Relaxed structures: MgPt4Pd4

Films of MgPt4Pd4 were cut with (100) or (110) faces. Each has the bulk's composition, and bare surfaces. Indices refer to the conventional cell of the ordered crystal (I4/mmm). The in-plane lattice was held at the bulk's, and all atoms relaxed.

The (100) surface of MgPt4Pd4 (I4/mmm), 8.3 Å film, relaxed in r2SCAN (VASP):
18
Lattice="8.3967 0 0 0 3.8578 0 0 0 19.9462" pbc="T T F"
Pd 2.784 0 6.485
Pd 5.613 0 6.485
Pt 0 0 6.595
Mg 4.198 1.929 7.807
Pt 1.391 1.929 7.863
Pt 7.005 1.929 7.863
Pd 2.801 0 9.216
Pd 5.596 0 9.216
Pt 0 0 9.355
Pt 4.198 1.929 10.591
Pd 1.397 1.929 10.73
Pd 6.999 1.929 10.73
Mg 0 0 12.14
Pt 2.807 0 12.083
Pt 5.59 0 12.083
Pt 4.198 1.929 13.351
Pd 1.414 1.929 13.461
Pd 6.982 1.929 13.461

The (100) surface of MgPt4Pd4 (I4/mmm), 8.3 Å film, relaxed in PBEsol (VASP):
18
Lattice="8.3234 0 0 0 3.8403 0 0 0 19.9462" pbc="T T F"
Pd 2.745 0 6.526
Pd 5.578 0 6.526
Pt 0 0 6.625
Mg 4.162 1.92 7.814
Pt 1.375 1.92 7.887
Pt 6.949 1.92 7.887
Pd 2.774 0 9.235
Pd 5.549 0 9.235
Pt 0 0 9.353
Pt 4.162 1.92 10.594
Pd 1.387 1.92 10.712
Pd 6.936 1.92 10.712
Mg 0 0 12.132
Pt 2.787 0 12.059
Pt 5.536 0 12.059
Pt 4.162 1.92 13.321
Pd 1.417 1.92 13.42
Pd 6.907 1.92 13.42

The (110) surface of MgPt4Pd4 (I4/mmm), 11.8 Å film, relaxed in r2SCAN (VASP):
18
Lattice="3.8578 0 0 -1.9289 5.9374 0 0 0 22.802" pbc="T T F"
Pd 0 0 6.428
Pt 1.929 1.996 6.538
Pt 0 3.941 6.538
Mg 1.929 0 8.399
Pd 0 1.945 8.452
Pd 1.929 3.992 8.452
Pd 0 0 10.395
Pt 1.929 1.967 10.409
Pt 0 3.971 10.409
Pd 1.929 0 12.407
Pt 0 1.967 12.393
Pt 1.929 3.971 12.393
Mg 0 0 14.403
Pd 1.929 1.945 14.35
Pd 0 3.992 14.35
Pt 0 1.996 16.264
Pt 1.929 3.941 16.264
Pd 1.929 0 16.374

The (110) surface of MgPt4Pd4 (I4/mmm), 11.8 Å film, relaxed in PBEsol (VASP):
18
Lattice="3.8403 0 0 -1.9201 5.8855 0 0 0 22.802" pbc="T T F"
Pd 0 0 6.483
Pt 1.92 1.982 6.575
Pt 0 3.903 6.575
Mg 1.92 0 8.432
Pd 0 1.94 8.477
Pd 1.92 3.946 8.477
Pd 0 0 10.408
Pt 1.92 1.952 10.421
Pt 0 3.934 10.421
Pd 1.92 0 12.394
Pt 0 1.952 12.381
Pt 1.92 3.934 12.381
Pd 1.92 1.94 14.325
Pd 0 3.946 14.325
Mg 0 0 14.37
Pt 0 1.982 16.227
Pt 1.92 3.903 16.227
Pd 1.92 0 16.319
